Relaxed structures: HfS

Biaxial strain was applied to HfS in the (11-20) plane. Positive strain is tensile. The atoms and the rest of the lattice relaxed, so that the only stress is the imposed one.

HfS (P-6m2), relaxed in BLYP (Quantum ESPRESSO):
{"group": "P-6m2", "cell": {"a": 3.456, "c": 3.503}, "sites": [["Hf", "1e", "2/3", "1/3", 0], ["S", "1b", 0, 0, 0.5]]}

HfS (P-6m2), relaxed in mBEEF (VASP):
{"group": "P-6m2", "cell": {"a": 3.368, "c": 3.403}, "sites": [["Hf", "1e", "2/3", "1/3", 0], ["S", "1b", 0, 0, 0.5]]}

HfS (P-6m2), relaxed in MS2 (GPAW):
{"group": "P-6m2", "cell": {"a": 3.369, "c": 3.436}, "sites": [["Hf", "1e", "2/3", "1/3", 0], ["S", "1b", 0, 0, 0.5]]}

HfS (P-6m2), -2.4% biaxial strain in the (11-20) plane, relaxed in r2SCAN (our DFT code):
{"group": "Amm2", "cell": {"a": 3.352, "b": 3.465, "c": 5.736}, "sites": [["Hf", "2a", 0, 0, 0.9978], ["S", "2b", 0.5, 0, 0.3355]]}

HfS (P-6m2), -2.4% biaxial strain in the (11-20) plane, relaxed in PBEsol (our DFT code):
{"group": "Amm2", "cell": {"a": 3.327, "b": 3.435, "c": 5.676}, "sites": [["Hf", "2a", 0, 0, 0.9975], ["S", "2b", 0.5, 0, 0.3358]]}

HfS (P-6m2), -2.4% biaxial strain in the (11-20) plane, relaxed in BLYP (Quantum ESPRESSO):
{"group": "Amm2", "cell": {"a": 3.419, "b": 3.531, "c": 5.842}, "sites": [["Hf", "2a", 0, 0, 0.998], ["S", "2b", 0.5, 0, 0.3354]]}

HfS (P-6m2), -2.4% biaxial strain in the (11-20) plane, relaxed in mBEEF (VASP):
{"group": "Amm2", "cell": {"a": 3.322, "b": 3.442, "c": 5.693}, "sites": [["Hf", "2a", 0, 0, 0.9978], ["S", "2b", 0.5, 0, 0.3355]]}

HfS (P-6m2), -2.4% biaxial strain in the (11-20) plane, relaxed in MS2 (GPAW):
{"group": "Amm2", "cell": {"a": 3.353, "b": 3.445, "c": 5.696}, "sites": [["Hf", "2a", 0, 0, 0.9976], ["S", "2b", 0.5, 0, 0.3357]]}

HfS (P-6m2), -1.2% biaxial strain in the (11-20) plane, relaxed in r2SCAN (our DFT code):
{"group": "Amm2", "cell": {"a": 3.394, "b": 3.429, "c": 5.806}, "sites": [["Hf", "2a", 0, 0, 0.999], ["S", "2b", 0.5, 0, 0.3343]]}

HfS (P-6m2), -1.2% biaxial strain in the (11-20) plane, relaxed in PBEsol (our DFT code):
{"group": "Amm2", "cell": {"a": 3.368, "b": 3.396, "c": 5.746}, "sites": [["Hf", "2a", 0, 0, 0.9989], ["S", "2b", 0.5, 0, 0.3345]]}

HfS (P-6m2), -1.2% biaxial strain in the (11-20) plane, relaxed in BLYP (Quantum ESPRESSO):
{"group": "Amm2", "cell": {"a": 3.461, "b": 3.492, "c": 5.914}, "sites": [["Hf", "2a", 0, 0, 0.9991], ["S", "2b", 0.5, 0, 0.3342]]}

HfS (P-6m2), -1.2% biaxial strain in the (11-20) plane, relaxed in mBEEF (VASP):
{"group": "Amm2", "cell": {"a": 3.363, "b": 3.405, "c": 5.763}, "sites": [["Hf", "2a", 0, 0, 0.999], ["S", "2b", 0.5, 0, 0.3343]]}

HfS (P-6m2), -1.2% biaxial strain in the (11-20) plane, relaxed in MS2 (GPAW):
{"group": "Amm2", "cell": {"a": 3.394, "b": 3.406, "c": 5.766}, "sites": [["Hf", "2a", 0, 0, 0.9989], ["S", "2b", 0.5, 0, 0.3344]]}

HfS (P-6m2), +1.2% biaxial strain in the (11-20) plane, relaxed in r2SCAN (our DFT code):
{"group": "Amm2", "cell": {"a": 3.476, "b": 3.361, "c": 5.947}, "sites": [["Hf", "2a", 0, 0, 0.9992], ["S", "2b", 0.5, 0, 0.6674]]}

HfS (P-6m2), +1.2% biaxial strain in the (11-20) plane, relaxed in PBEsol (our DFT code):
{"group": "Amm2", "cell": {"a": 3.449, "b": 3.324, "c": 5.885}, "sites": [["Hf", "2a", 0, 0, 0.9991], ["S", "2b", 0.5, 0, 0.6676]]}

HfS (P-6m2), +1.2% biaxial strain in the (11-20) plane, relaxed in BLYP (Quantum ESPRESSO):
{"group": "Amm2", "cell": {"a": 3.545, "b": 3.423, "c": 6.057}, "sites": [["Hf", "2a", 0, 0, 0.9993], ["S", "2b", 0.5, 0, 0.6673]]}

HfS (P-6m2), +1.2% biaxial strain in the (11-20) plane, relaxed in mBEEF (VASP):
{"group": "Amm2", "cell": {"a": 3.444, "b": 3.336, "c": 5.903}, "sites": [["Hf", "2a", 0, 0, 0.9993], ["S", "2b", 0.5, 0, 0.6674]]}

HfS (P-6m2), +1.2% biaxial strain in the (11-20) plane, relaxed in MS2 (GPAW):
{"group": "Amm2", "cell": {"a": 3.477, "b": 3.338, "c": 5.906}, "sites": [["Hf", "2a", 0, 0, 0.9992], ["S", "2b", 0.5, 0, 0.6675]]}

HfS (P-6m2), +2.4% biaxial strain in the (11-20) plane, relaxed in r2SCAN (our DFT code):
{"group": "Amm2", "cell": {"a": 3.517, "b": 3.335, "c": 6.018}, "sites": [["Hf", "2a", 0, 0, 0.9987], ["S", "2b", 0.5, 0, 0.668]]}

HfS (P-6m2), +2.4% biaxial strain in the (11-20) plane, relaxed in PBEsol (our DFT code):
{"group": "Amm2", "cell": {"a": 3.49, "b": 3.297, "c": 5.955}, "sites": [["Hf", "2a", 0, 0, 0.9985], ["S", "2b", 0.5, 0, 0.6682]]}

HfS (P-6m2), +2.4% biaxial strain in the (11-20) plane, relaxed in BLYP (Quantum ESPRESSO):
{"group": "Amm2", "cell": {"a": 3.587, "b": 3.395, "c": 6.129}, "sites": [["Hf", "2a", 0, 0, 0.9989], ["S", "2b", 0.5, 0, 0.6677]]}

HfS (P-6m2), +2.4% biaxial strain in the (11-20) plane, relaxed in mBEEF (VASP):
{"group": "Amm2", "cell": {"a": 3.485, "b": 3.309, "c": 5.973}, "sites": [["Hf", "2a", 0, 0, 0.9988], ["S", "2b", 0.5, 0, 0.6679]]}

HfS (P-6m2), +2.4% biaxial strain in the (11-20) plane, relaxed in MS2 (GPAW):
{"group": "Amm2", "cell": {"a": 3.518, "b": 3.311, "c": 5.976}, "sites": [["Hf", "2a", 0, 0, 0.9986], ["S", "2b", 0.5, 0, 0.6681]]}

HfS (P-6m2), +2.4% biaxial strain in the (11-20) plane, other dimensions held, relaxed in r2SCAN (our DFT code):
{"group": "Amm2", "cell": {"a": 3.517, "b": 3.393, "c": 6.018}, "sites": [["Hf", "2a", 0, 0, 0.9993], ["S", "2b", 0.5, 0, 0.6674]]}

HfS (P-6m2), +2.4% biaxial strain in the (11-20) plane, other dimensions held, relaxed in PBEsol (our DFT code):
{"group": "Amm2", "cell": {"a": 3.49, "b": 3.358, "c": 5.955}, "sites": [["Hf", "2a", 0, 0, 0.9992], ["S", "2b", 0.5, 0, 0.6675]]}

HfS (P-6m2), +2.4% biaxial strain in the (11-20) plane, other dimensions held, relaxed in BLYP (Quantum ESPRESSO):
{"group": "Amm2", "cell": {"a": 3.587, "b": 3.456, "c": 6.129}, "sites": [["Hf", "2a", 0, 0, 0.9994], ["S", "2b", 0.5, 0, 0.6673]]}

HfS (P-6m2), +2.4% biaxial strain in the (11-20) plane, other dimensions held, relaxed in mBEEF (VASP):
{"group": "Amm2", "cell": {"a": 3.485, "b": 3.368, "c": 5.973}, "sites": [["Hf", "2a", 0, 0, 0.9994], ["S", "2b", 0.5, 0, 0.6673]]}

HfS (P-6m2), +2.4% biaxial strain in the (11-20) plane, other dimensions held, relaxed in MS2 (GPAW):
{"group": "Amm2", "cell": {"a": 3.518, "b": 3.37, "c": 5.976}, "sites": [["Hf", "2a", 0, 0, 0.9992], ["S", "2b", 0.5, 0, 0.6674]]}
